Relaxed structures: Cs2NaRhF6

Biaxial strain was applied to Cs2NaRhF6 in the (001) plane. Positive strain is tensile. The atoms and the rest of the lattice relaxed, so that the only stress is the imposed one.

Cs2NaRhF6 (Fm-3m), +1.5% biaxial strain in the (001) plane, relaxed in r2SCAN (our DFT code):
{"group": "I4/mmm", "cell": {"a": 6.264, "c": 8.619}, "sites": [["Cs", "4d", 0, 0.5, 0.25], ["F", "4e", 0, 0, 0.2679], ["F", "8h", 0.2264, 0.2264, 0.5], ["Na", "2a", 0, 0, 0], ["Rh", "2b", 0, 0, 0.5]]}

Cs2NaRhF6 (Fm-3m), +1.5% biaxial strain in the (001) plane, relaxed in PBEsol (our DFT code):
{"group": "I4/mmm", "cell": {"a": 6.241, "c": 8.587}, "sites": [["Cs", "4d", 0, 0.5, 0.25], ["F", "4e", 0, 0, 0.2681], ["F", "8h", 0.2262, 0.2262, 0.5], ["Na", "2a", 0, 0, 0], ["Rh", "2b", 0, 0, 0.5]]}

Cs2NaRhF6 (Fm-3m), +1.5% biaxial strain in the (001) plane, relaxed in LDA (Quantum ESPRESSO):
{"group": "I4/mmm", "cell": {"a": 6.095, "c": 8.403}, "sites": [["Cs", "4d", 0, 0.5, 0.25], ["F", "4e", 0, 0, 0.2655], ["F", "8h", 0.2295, 0.2295, 0.5], ["Na", "2a", 0, 0, 0], ["Rh", "2b", 0, 0, 0.5]]}

Cs2NaRhF6 (Fm-3m), +3% biaxial strain in the (001) plane, relaxed in r2SCAN (our DFT code):
{"group": "I4/mmm", "cell": {"a": 6.356, "c": 8.526}, "sites": [["Cs", "4d", 0, 0.5, 0.25], ["F", "4e", 0, 0, 0.2656], ["F", "8h", 0.2235, 0.2235, 0.5], ["Na", "2a", 0, 0, 0], ["Rh", "2b", 0, 0, 0.5]]}

Cs2NaRhF6 (Fm-3m), +3% biaxial strain in the (001) plane, relaxed in PBEsol (our DFT code):
{"group": "I4/mmm", "cell": {"a": 6.334, "c": 8.499}, "sites": [["Cs", "4d", 0, 0.5, 0.25], ["F", "4e", 0, 0, 0.2659], ["F", "8h", 0.2232, 0.2232, 0.5], ["Na", "2a", 0, 0, 0], ["Rh", "2b", 0, 0, 0.5]]}

Cs2NaRhF6 (Fm-3m), +3% biaxial strain in the (001) plane, relaxed in LDA (Quantum ESPRESSO):
{"group": "I4/mmm", "cell": {"a": 6.185, "c": 8.321}, "sites": [["Cs", "4d", 0, 0.5, 0.25], ["F", "4e", 0, 0, 0.2635], ["F", "8h", 0.2266, 0.2266, 0.5], ["Na", "2a", 0, 0, 0], ["Rh", "2b", 0, 0, 0.5]]}

Cs2NaRhF6 (Fm-3m), +4.5% biaxial strain in the (001) plane, relaxed in r2SCAN (our DFT code):
{"group": "I4/mmm", "cell": {"a": 6.449, "c": 8.449}, "sites": [["Cs", "4d", 0, 0.5, 0.25], ["F", "4e", 0, 0, 0.2637], ["F", "8h", 0.2205, 0.2205, 0.5], ["Na", "2a", 0, 0, 0], ["Rh", "2b", 0, 0, 0.5]]}

Cs2NaRhF6 (Fm-3m), +4.5% biaxial strain in the (001) plane, relaxed in PBEsol (our DFT code):
{"group": "I4/mmm", "cell": {"a": 6.426, "c": 8.423}, "sites": [["Cs", "4d", 0, 0.5, 0.25], ["F", "4e", 0, 0, 0.264], ["F", "8h", 0.2203, 0.2203, 0.5], ["Na", "2a", 0, 0, 0], ["Rh", "2b", 0, 0, 0.5]]}

Cs2NaRhF6 (Fm-3m), +4.5% biaxial strain in the (001) plane, relaxed in LDA (Quantum ESPRESSO):
{"group": "I4/mmm", "cell": {"a": 6.275, "c": 8.253}, "sites": [["Cs", "4d", 0, 0.5, 0.25], ["F", "4e", 0, 0, 0.2619], ["F", "8h", 0.2237, 0.2237, 0.5], ["Na", "2a", 0, 0, 0], ["Rh", "2b", 0, 0, 0.5]]}

Cs2NaRhF6 (Fm-3m), +4.5% biaxial strain in the (001) plane, other dimensions held, relaxed in r2SCAN (our DFT code):
{"group": "I4/mmm", "cell": {"a": 6.449, "c": 8.727}, "sites": [["Cs", "4d", 0, 0.5, 0.25], ["F", "4e", 0, 0, 0.2696], ["F", "8h", 0.2208, 0.2208, 0.5], ["Na", "2a", 0, 0, 0], ["Rh", "2b", 0, 0, 0.5]]}

Cs2NaRhF6 (Fm-3m), +4.5% biaxial strain in the (001) plane, other dimensions held, relaxed in PBEsol (our DFT code):
{"group": "I4/mmm", "cell": {"a": 6.426, "c": 8.696}, "sites": [["Cs", "4d", 0, 0.5, 0.25], ["F", "4e", 0, 0, 0.2699], ["F", "8h", 0.2206, 0.2206, 0.5], ["Na", "2a", 0, 0, 0], ["Rh", "2b", 0, 0, 0.5]]}

Cs2NaRhF6 (Fm-3m), +4.5% biaxial strain in the (001) plane, other dimensions held, relaxed in LDA (Quantum ESPRESSO):
{"group": "I4/mmm", "cell": {"a": 6.275, "c": 8.492}, "sites": [["Cs", "4d", 0, 0.5, 0.25], ["F", "4e", 0, 0, 0.2669], ["F", "8h", 0.2239, 0.2239, 0.5], ["Na", "2a", 0, 0, 0], ["Rh", "2b", 0, 0, 0.5]]}
